Crystal record: LuAlCO (P63mc)

LuAlCO was modelled from ScAlCO (P63mc) by replacing Sc by Lu.

We optimised the atoms and lattice with plane-wave r2SCAN in our DFT code, keeping the symmetry. We then ran the hybrid HSE06 (our DFT code) on the result. For comparison we relaxed it with PBEsol (VASP).

Computing times, on virtual CPUs of a shared AMD EPYC server
Method | k-points | One run
r2SCAN (our DFT code) | 10×10×3 | 41 s on 1 CPU
PBEsol (VASP) | 10×10×3 | not given
SCAN (VASP) | 10×10×3 | not given
HSE06 (our DFT code) | 5×5×2 | 40 s on 1 CPU
HSE12s (VASP) | 5×5×2 | not given
One run is the wall time to compute the 8-atom cell from scratch, at fixed geometry with those k-points, plus any analysis of its bands, orbitals and charges, which differs between methods.

The formation energy's elemental references include diamond-cubic C. For the thermal conductivity, force constants were fitted to randomly displaced supercells, with k-meshes of their own, for the phonons' Boltzmann equation with three-phonon, four-phonon and isotope scattering. The crystal is perfect, ordered and at its 0 K volume, and conduction and scattering by electrons are left out. With r2SCAN or PBEsol, half of about 90 measured crystals came within a fifth and nine in ten within a factor of 2, not counting the softest and most anharmonic, for which no value is given. A random alloy can conduct several times less than an ordered one, and tens of times less if its masses differ widely. A learned potential lacks long-range dipole forces, and is typically 10 to 25% from DFT.

Hexagonal, P63mc (No. 186), with a = 3.362 Å, c = 10.379 Å
C 2b (2/3, 1/3, 0.1429)
O 2a (0, 0, 0.3899)
Al 2a (0, 0, 0.2166)
Lu 2b (2/3, 1/3, 0.4985)

Lu has 3 C at 2.45 and 3 O at 2.24 Å; Al has 3 C at 2.09 and 1 O at 1.80 Å.

Property | r2SCAN | HSE06 | PBEsol
Band gap (eV) | 1.71 | 2.30 | 1.32
Formation energy (eV/atom) | −1.920 | n/a | −1.727
Volume per atom (Å³) | 12.70 | n/a | 12.62
Mean lattice thermal conductivity at 300 K (W/(m K)) | 21.7 | n/a | 20.9
Mean static permittivity | n/a | n/a | 18.7
Bulk modulus (GPa) | n/a | n/a | 170

In r2SCAN the gap is indirect; the valence edge is mainly C p; the conduction edge is mainly Lu d.

At 0 K, r2SCAN finds no imaginary vibration at the zone centre.